Relaxed structures: TiSn3S7Se

A uniaxial stress strained TiSn3S7Se along [0001]. Positive strain is tensile. The atoms and the rest of the lattice relaxed, so that the only stress is the imposed one.

TiSn3S7Se (R3m), -2% uniaxial strain along [0001], relaxed in HSE06 (VASP):
{"group": "R3m", "cell": {"a": 7.472, "c": 17.063}, "sites": [["S", "3a", 0, 0, 0.1247], ["S", "9b", 0.0208, 0.5104, 0.1213], ["S", "9b", 0.1764, 0.3529, 0.9608], ["Se", "3a", 0, 0, 0.6325], ["Sn", "9b", 0.002, 0.501, 0.8742], ["Ti", "3a", 0, 0, 0.3736]]}

TiSn3S7Se (R3m), -2% uniaxial strain along [0001], relaxed in PBEsol (VASP):
{"group": "R3m", "cell": {"a": 7.441, "c": 16.858}, "sites": [["S", "3a", 0, 0, 0.122], ["S", "9b", 0.0175, 0.5087, 0.1199], ["S", "9b", 0.174, 0.348, 0.9624], ["Se", "3a", 0, 0, 0.6364], ["Sn", "9b", 0.0017, 0.5009, 0.8742], ["Ti", "3a", 0, 0, 0.3722]]}

TiSn3S7Se (R3m), -2% uniaxial strain along [0001], relaxed in r2SCAN (VASP):
{"group": "R3m", "cell": {"a": 7.486, "c": 17.127}, "sites": [["S", "3a", 0, 0, 0.1237], ["S", "9b", 0.0194, 0.5097, 0.1214], ["S", "9b", 0.1757, 0.3514, 0.9608], ["Se", "3a", 0, 0, 0.6333], ["Sn", "9b", 0.0023, 0.5012, 0.8742], ["Ti", "3a", 0, 0, 0.3738]]}

TiSn3S7Se (R3m), -1% uniaxial strain along [0001], relaxed in HSE06 (VASP):
{"group": "R3m", "cell": {"a": 7.454, "c": 17.237}, "sites": [["S", "3a", 0, 0, 0.1255], ["S", "9b", 0.0208, 0.5104, 0.1215], ["S", "9b", 0.1765, 0.353, 0.9606], ["Se", "3a", 0, 0, 0.6317], ["Sn", "9b", 0.0019, 0.501, 0.8742], ["Ti", "3a", 0, 0, 0.3736]]}

TiSn3S7Se (R3m), -1% uniaxial strain along [0001], relaxed in PBEsol (VASP):
{"group": "R3m", "cell": {"a": 7.421, "c": 17.03}, "sites": [["S", "3a", 0, 0, 0.1228], ["S", "9b", 0.0175, 0.5087, 0.1201], ["S", "9b", 0.174, 0.3481, 0.9622], ["Se", "3a", 0, 0, 0.6357], ["Sn", "9b", 0.0015, 0.5008, 0.8742], ["Ti", "3a", 0, 0, 0.3721]]}

TiSn3S7Se (R3m), -1% uniaxial strain along [0001], relaxed in r2SCAN (VASP):
{"group": "R3m", "cell": {"a": 7.468, "c": 17.301}, "sites": [["S", "3a", 0, 0, 0.1245], ["S", "9b", 0.0194, 0.5097, 0.1216], ["S", "9b", 0.1757, 0.3515, 0.9606], ["Se", "3a", 0, 0, 0.6326], ["Sn", "9b", 0.0022, 0.5011, 0.8742], ["Ti", "3a", 0, 0, 0.3737]]}

TiSn3S7Se (R3m), +1% uniaxial strain along [0001], relaxed in HSE06 (VASP):
{"group": "R3m", "cell": {"a": 7.422, "c": 17.586}, "sites": [["S", "3a", 0, 0, 0.127], ["S", "9b", 0.021, 0.5105, 0.122], ["S", "9b", 0.1767, 0.3534, 0.9602], ["Se", "3a", 0, 0, 0.6302], ["Sn", "9b", 0.0017, 0.5009, 0.8742], ["Ti", "3a", 0, 0, 0.3735]]}

TiSn3S7Se (R3m), +1% uniaxial strain along [0001], relaxed in PBEsol (VASP):
{"group": "R3m", "cell": {"a": 7.384, "c": 17.374}, "sites": [["S", "3a", 0, 0, 0.1243], ["S", "9b", 0.0175, 0.5088, 0.1206], ["S", "9b", 0.1741, 0.3483, 0.9619], ["Se", "3a", 0, 0, 0.6341], ["Sn", "9b", 0.0013, 0.5006, 0.8741], ["Ti", "3a", 0, 0, 0.3719]]}

TiSn3S7Se (R3m), +1% uniaxial strain along [0001], relaxed in r2SCAN (VASP):
{"group": "R3m", "cell": {"a": 7.435, "c": 17.651}, "sites": [["S", "3a", 0, 0, 0.1261], ["S", "9b", 0.0195, 0.5097, 0.122], ["S", "9b", 0.1759, 0.3517, 0.9603], ["Se", "3a", 0, 0, 0.6311], ["Sn", "9b", 0.0018, 0.5009, 0.8742], ["Ti", "3a", 0, 0, 0.3733]]}

TiSn3S7Se (R3m), +2% uniaxial strain along [0001], relaxed in HSE06 (VASP):
{"group": "R3m", "cell": {"a": 7.408, "c": 17.76}, "sites": [["S", "3a", 0, 0, 0.1277], ["S", "9b", 0.0211, 0.5106, 0.1222], ["S", "9b", 0.1768, 0.3536, 0.9601], ["Se", "3a", 0, 0, 0.6295], ["Sn", "9b", 0.0016, 0.5008, 0.8742], ["Ti", "3a", 0, 0, 0.3734]]}

TiSn3S7Se (R3m), +2% uniaxial strain along [0001], relaxed in PBEsol (VASP):
{"group": "R3m", "cell": {"a": 7.368, "c": 17.546}, "sites": [["S", "3a", 0, 0, 0.1251], ["S", "9b", 0.0176, 0.5088, 0.1208], ["S", "9b", 0.1742, 0.3484, 0.9617], ["Se", "3a", 0, 0, 0.6334], ["Sn", "9b", 0.0011, 0.5005, 0.8741], ["Ti", "3a", 0, 0, 0.3717]]}

TiSn3S7Se (R3m), +2% uniaxial strain along [0001], relaxed in r2SCAN (VASP):
{"group": "R3m", "cell": {"a": 7.42, "c": 17.826}, "sites": [["S", "3a", 0, 0, 0.1268], ["S", "9b", 0.0195, 0.5098, 0.1222], ["S", "9b", 0.176, 0.3519, 0.9602], ["Se", "3a", 0, 0, 0.6304], ["Sn", "9b", 0.0017, 0.5008, 0.8741], ["Ti", "3a", 0, 0, 0.3732]]}

TiSn3S7Se (R3m), +2% uniaxial strain along [0001], other dimensions held, relaxed in HSE06 (VASP):
{"group": "R3m", "cell": {"a": 7.438, "c": 17.76}, "sites": [["S", "3a", 0, 0, 0.1279], ["S", "9b", 0.0223, 0.5112, 0.1223], ["S", "9b", 0.1774, 0.3548, 0.96], ["Se", "3a", 0, 0, 0.6293], ["Sn", "9b", 0.0017, 0.5008, 0.8742], ["Ti", "3a", 0, 0, 0.3734]]}

TiSn3S7Se (R3m), +2% uniaxial strain along [0001], other dimensions held, relaxed in PBEsol (VASP):
{"group": "R3m", "cell": {"a": 7.4, "c": 17.546}, "sites": [["S", "3a", 0, 0, 0.1253], ["S", "9b", 0.0189, 0.5095, 0.1209], ["S", "9b", 0.1749, 0.3498, 0.9616], ["Se", "3a", 0, 0, 0.6331], ["Sn", "9b", 0.0012, 0.5006, 0.8741], ["Ti", "3a", 0, 0, 0.3718]]}

TiSn3S7Se (R3m), +2% uniaxial strain along [0001], other dimensions held, relaxed in r2SCAN (VASP):
{"group": "R3m", "cell": {"a": 7.451, "c": 17.826}, "sites": [["S", "3a", 0, 0, 0.127], ["S", "9b", 0.0208, 0.5104, 0.1223], ["S", "9b", 0.1766, 0.3532, 0.96], ["Se", "3a", 0, 0, 0.6302], ["Sn", "9b", 0.0019, 0.5009, 0.8742], ["Ti", "3a", 0, 0, 0.3734]]}
